Relaxed structures: AgCuSn

In AgCuSn, every Ag atom was replaced by In or Au. Each began in the structure of AgCuSn, and the atoms and the lattice relaxed within its symmetry.

AuCuSn (I4/mmm), relaxed in PBE (GPAW):
{"group": "I4/mmm", "cell": {"a": 4.169, "c": 12.978}, "sites": [["Au", "4e", 0, 0, 0.1315], ["Cu", "4c", 0, 0.5, 0], ["Sn", "4e", 0, 0, 0.3452]]}

InCuSn (I4/mmm), held on the lattice of AgCuSn, relaxed in PBE (GPAW):
{"group": "I4/mmm", "cell": {"a": 4.222, "c": 12.782}, "sites": [["Cu", "4c", 0, 0.5, 0], ["In", "4e", 0, 0, 0.1374], ["Sn", "4e", 0, 0, 0.3605]]}
